InMgTiCl6 (P312)

InMgTiCl6 was derived from InCdTiCl6 (P312) by replacing Cd by Mg.

Method
Structure relaxed by PBEsol in the program GPAW. Relaxed separately: the machine-learned potential SevenNet-l3i5.

Computing times, on virtual CPUs of a shared Intel Xeon server
Method | k-points | One run
PBEsol (GPAW) | 5×5×4 | 3.2 min on 2 CPUs
TASK (GPAW) | 5×5×4 | 3.7 min on 6 CPUs
PBEsol0 (VASP) | 3×3×2 | not given
HSE06 (VASP) | 3×3×2 | not given
SevenNet-l3i5 | n/a | under 1 s on 1 CPU
PBEsol+DMFT (w2dynamics) | 6×6×6 | not given
One run is the wall time to compute the 9-atom cell from scratch, at fixed geometry with those k-points, plus any analysis of its bands, orbitals and charges, which differs between methods. DMFT's k-points and times are for primitive cells, which can have fewer atoms, and one run covers its bands and all the iterations of its loop.

PBEsol often misses the gap of magnetic compounds like this one. The spins were started parallel, and another order may lie lower. A review of the runs doubts the band gap from TASK (GPAW), as the run may have ended in a false, metastable or unconverged electronic or spin state.

Structure
The crystal is trigonal (P312). Its primitive cell in extended XYZ format, in Å:
9
Lattice="6.3778 0 0 -3.1889 5.5234 0 0 0 6.714" pbc="T T T"
Cl 2.042 0.25 5.315
Cl 5.141 1.643 5.315
Cl 2.384 3.63 5.315
Cl 3.994 3.63 1.399
Cl 4.336 0.25 1.399
Cl 1.237 1.643 1.399
Ti 3.189 1.841 0
Mg 0 0 0
In 0 3.682 3.357

Mg has 6 Cl at 2.49 Å; Ti has 6 Cl at 2.41 Å; In has 6 Cl at 3.09 Å.

Stability
At 0 K, PBEsol finds no imaginary vibration at the zone centre.

Properties
Formation energy (eV/atom): PBEsol gives −1.552, SevenNet-l3i5 gives −1.550
Spin moment per atom (μB): PBEsol gives 0.11
Volume per atom (Å³): PBEsol gives 26.28, SevenNet-l3i5 gives 27.96
Bulk modulus (GPa): PBEsol gives 21, SevenNet-l3i5 gives 17
Shear modulus (GPa): PBEsol gives 9, SevenNet-l3i5 gives 8
Debye temperature from elasticity (K): PBEsol gives 200, SevenNet-l3i5 gives 186
Highest TO phonon at Γ (cm⁻¹): PBEsol gives 334, SevenNet-l3i5 gives 281

It has no band gap in PBEsol. Dynamical mean-field theory (PBEsol+DMFT in w2dynamics; U = 4.6 eV and J = 0.57 eV on Ti d; a static U of 4 eV on Cl p) describes the paramagnet at 600 K. Such results depend on U and J, and a gap is typically 0.6 eV off. The paramagnet is an insulator, whose states are 85% Ti d just below the gap and 90% just above. It has a gap of about 0.8 eV and unscreened d moments of up to 1.0 μB.